Tetragonal Cu5Co3PtNi from first principles

Cu5Co3PtNi was built from Fe5Co3PtNi (P4mm; itself made from CoFe by substitution) by replacing Fe by Cu.

Method
VASP relaxed the cell in PBEsol, with PBE PAW potentials (Co, Ni, Cu, Pt), a 500 eV cutoff, Gaussian smearing of 0.1 eV.

Computing times, on virtual CPUs of a shared Intel Xeon server
Method | k-points | One run
PBEsol (VASP) | 11×11×2 | 3.1 min on 8 CPUs
One run is the wall time to compute the 10-atom cell from scratch, at fixed geometry with those k-points, plus any analysis of its bands, orbitals and charges, which differs between methods.

The density of states is a broadened average over interpolated bands, and can be 20% or more from the value at the Fermi level itself. The spins were started parallel, and another order may lie lower.

Properties
Property | PBEsol
Formation energy (eV/atom) | 0.137
Spin moment per atom (μB) | 0.53
Volume per atom (Å³) | 11.48
Density of states at E_F (states/eV per atom) | 1.10

It has no band gap in PBEsol. In Quantum ESPRESSO, PBEsol converged to another spin state. The machine-learned potential MACE-MPA-0 has no result, as it relaxes the crystal to another structure.

Stability
In PBEsol it is unstable against its elements.

Structure
The crystal is tetragonal (P4mm). Its primitive cell in fractional coordinates:
a, b, c = 2.55, 2.55, 17.649 Å; α, β, γ = 90°, 90°, 90°
Cu 0 0 0.9984
Cu 0 0 0.1935
Cu 0 0 0.3897
Cu 0 0 0.6112
Cu 0 0 0.8073
Co 0.5 0.5 0.0957
Co 0.5 0.5 0.2912
Co 0.5 0.5 0.7098
Ni 0.5 0.5 0.9029
Pt 0.5 0.5 0.5004